Relaxed structures: Hf5Si4

One point defect at a time was put into Hf5Si4: Si vacancy (8-fold site); Hf vacancy (8-fold site); O interstitial. The perfect cell has 54 atoms. Its lattice was held, and the atoms relaxed.

Hf5Si4 (P-31m), relaxed in r2SCAN:
{"group": "P-31m", "cell": {"a": 8.114, "c": 5.553}, "sites": [["Hf", "2c", "1/3", "2/3", 0], ["Hf", "2d", "1/3", "2/3", 0.5], ["Hf", "6k", 0, 0.271, 0.2496], ["Si", "1a", 0, 0, 0], ["Si", "1b", 0, 0, 0.5], ["Si", "6k", 0, 0.3939, 0.75]]}

Hf5Si4 (P-31m), relaxed in PBEsol:
{"group": "P-31m", "cell": {"a": 8.062, "c": 5.517}, "sites": [["Hf", "2c", "1/3", "2/3", 0], ["Hf", "2d", "1/3", "2/3", 0.5], ["Hf", "6k", 0, 0.2721, 0.2496], ["Si", "1a", 0, 0, 0], ["Si", "1b", 0, 0, 0.5], ["Si", "6k", 0, 0.3924, 0.75]]}

A neutral Si vacancy (8-fold site) in Hf5Si4 (P-31m), 54-atom cell, relaxed in r2SCAN:
{"group": "R-3m", "cell": {"a": 14.054, "c": 16.658}, "sites": [["Hf", "18f", 0, 0.3335, 0], ["Hf", "18g", 0, 0.3339, 0.5], ["Hf", "18h", 0.0872, 0.1744, 0.9177], ["Hf", "18h", 0.0908, 0.1816, 0.5842], ["Hf", "18h", 0.0912, 0.1825, 0.2515], ["Si", "3b", 0, 0, 0.5], ["Si", "6c", 0, 0, 0.1709], ["Si", "6c", 0, 0, 0.3326], ["Si", "18h", 0.0684, 0.5342, 0.4175], ["Si", "18h", 0.0714, 0.5357, 0.0839], ["Si", "18h", 0.0747, 0.5373, 0.7494]]}

A neutral Si vacancy (8-fold site) in Hf5Si4 (P-31m), 54-atom cell, relaxed in PBEsol:
{"group": "R-3m", "cell": {"a": 13.965, "c": 16.551}, "sites": [["Hf", "18f", 0, 0.3334, 0], ["Hf", "18g", 0, 0.3339, 0.5], ["Hf", "18h", 0.0873, 0.1747, 0.9184], ["Hf", "18h", 0.0911, 0.1821, 0.5843], ["Hf", "18h", 0.0916, 0.1832, 0.2514], ["Si", "3b", 0, 0, 0.5], ["Si", "6c", 0, 0, 0.1707], ["Si", "6c", 0, 0, 0.3325], ["Si", "18h", 0.0694, 0.5347, 0.4178], ["Si", "18h", 0.0725, 0.5362, 0.0839], ["Si", "18h", 0.0751, 0.5376, 0.7497]]}

A neutral Hf vacancy (8-fold site) in Hf5Si4 (P-31m), 54-atom cell, relaxed in r2SCAN:
{"group": "R32", "cell": {"a": 14.054, "c": 16.658}, "sites": [["Hf", "3a", 0, 0, 0], ["Hf", "6c", 0, 0, 0.1688], ["Hf", "6c", 0, 0, 0.344], ["Hf", "9d", 0, 0.3324, 0], ["Hf", "9e", 0, 0.3329, 0.5], ["Hf", "18f", 0.0899, 0.8474, 0.7495], ["Hf", "18f", 0.0901, 0.8476, 0.0832], ["Hf", "18f", 0.0903, 0.5762, 0.0848], ["Si", "9d", 0, 0.6659, 0], ["Si", "9e", 0, 0.6656, 0.5], ["Si", "18f", 0.0704, 0.2014, 0.2514], ["Si", "18f", 0.0705, 0.201, 0.9156], ["Si", "18f", 0.072, 0.2056, 0.5849]]}

A neutral Hf vacancy (8-fold site) in Hf5Si4 (P-31m), 54-atom cell, relaxed in PBEsol:
{"group": "R32", "cell": {"a": 13.965, "c": 16.551}, "sites": [["Hf", "3b", 0, 0, 0.5], ["Hf", "6c", 0, 0, 0.1558], ["Hf", "6c", 0, 0, 0.331], ["Hf", "9d", 0, 0.333, 0], ["Hf", "9e", 0, 0.3325, 0.5], ["Hf", "18f", 0.0903, 0.8483, 0.2494], ["Hf", "18f", 0.0904, 0.8484, 0.5833], ["Hf", "18f", 0.0905, 0.8482, 0.9182], ["Si", "9d", 0, 0.6655, 0], ["Si", "9e", 0, 0.6659, 0.5], ["Si", "18f", 0.0715, 0.2019, 0.7515], ["Si", "18f", 0.0715, 0.2016, 0.4157], ["Si", "18f", 0.073, 0.2061, 0.0845]]}

A neutral O interstitial in Hf5Si4 (P-31m), 54-atom cell, relaxed in r2SCAN:
55
Lattice="8.114 0 5.5528 -4.057 7.0269 5.5528 -4.057 -7.0269 5.5528" pbc="T T T"
Si -0.01 0.006 2.737
Si -1.6 -2.753 4.146
Hf -2.182 0.021 4.138
Hf 1.067 1.895 4.137
Hf -2.95 -5.11 4.182
Hf 1.088 -1.88 4.163
Si 3.181 0.012 4.17
Hf 5.901 0.015 4.178
Si -1.619 2.784 4.155
Hf -2.982 5.146 4.18
Si 0.01 0.045 5.544
Hf -0.002 -4.659 5.562
Hf -4.058 -2.337 5.556
Hf 4.062 -2.323 5.555
Si 8.1 0.018 5.564
Hf -0.094 4.677 5.61
Si -3.264 0.104 6.753
Si -2.459 -4.275 6.929
Hf -1.092 -1.868 6.852
Hf 2.211 0.015 6.938
Si 4.918 0.013 6.949
Si 1.605 2.789 6.929
Si 1.599 -2.758 6.954
Hf -1.118 1.89 6.976
Si -2.491 4.266 6.977
Hf 0.005 -4.707 8.341
Hf 4.057 -2.324 8.323
Hf -4.077 2.339 8.331
Hf 4.057 2.364 8.319
Hf -4.075 -2.327 8.353
Si 0.045 0.011 8.373
Hf -0.008 4.707 8.351
O -2.066 -1.809 8.725
Si 2.481 -4.266 9.691
Hf 1.193 -1.89 9.742
Si -4.934 0.003 9.74
Si 3.223 0.033 9.744
Hf -2.241 0.069 9.724
Hf 1.117 1.941 9.719
Si -1.604 2.805 9.719
Si 2.453 4.29 9.702
Si -1.683 -2.874 10.049
Si -0.012 -0.002 11.037
Hf 0.036 -4.682 11.099
Hf 4.037 2.406 11.091
Hf 2.942 -5.101 12.482
Si 1.596 -2.741 12.51
Hf -1.113 -1.854 12.51
Hf -5.922 0.004 12.492
Si -3.215 0.024 12.496
Hf 2.162 0.016 12.496
Hf -1.099 1.902 12.47
Si 1.583 2.774 12.497
Hf 2.939 5.13 12.48
Si -0.014 0.03 13.906

A neutral O interstitial in Hf5Si4 (P-31m), 54-atom cell, relaxed in PBEsol:
55
Lattice="8.0625 0 5.517 -4.0312 6.9823 5.517 -4.0312 -6.9823 5.517" pbc="T T T"
Si -0.01 0.005 2.722
Si -1.584 -2.726 4.113
Hf 1.086 -1.875 4.137
Hf -2.178 0.02 4.113
Si 3.15 0.012 4.14
Hf 1.065 1.892 4.109
Si -1.602 2.757 4.134
Hf -2.926 -5.068 4.156
Hf 5.855 0.013 4.15
Hf -2.96 5.104 4.153
Hf -0.004 -4.629 5.526
Hf 4.036 -2.308 5.519
Si 0.011 0.046 5.507
Hf -0.085 4.649 5.572
Si -3.228 0.103 6.721
Hf -1.087 -1.867 6.801
Si -2.451 -4.254 6.892
Si 1.585 -2.73 6.905
Hf 2.206 0.013 6.892
Si 4.899 0.011 6.909
Hf -1.112 1.889 6.929
Si 1.589 2.759 6.887
Si -2.479 4.25 6.929
Hf 0.002 -4.67 8.289
Hf -4.057 -2.312 8.296
Hf 4.03 -2.31 8.269
Si 0.042 0.005 8.31
Hf -4.049 2.325 8.277
Hf 4.029 2.348 8.267
Hf -0.007 4.676 8.295
O -2.063 -1.781 8.655
Si 2.47 -4.25 9.628
Si 2.441 4.27 9.642
Hf 1.18 -1.891 9.681
Si -4.917 0.004 9.677
Si 3.187 0.031 9.675
Hf -2.234 0.074 9.663
Hf 1.108 1.93 9.656
Si -1.587 2.78 9.658
Si -1.643 -2.85 9.977
Si 4.017 -6.964 11.044
Hf 0.04 -4.661 11.031
Hf 4.028 -2.321 11.035
Si -0.012 -0.004 10.978
Hf 4.011 2.389 11.02
Hf 2.919 -5.061 12.403
Si 1.576 -2.715 12.428
Hf -1.111 -1.85 12.437
Hf -5.876 0.005 12.412
Si -3.183 0.025 12.416
Hf 2.16 0.015 12.418
Hf -1.096 1.899 12.39
Si 1.567 2.746 12.417
Hf 2.918 5.09 12.398
Si -0.012 0.033 13.816
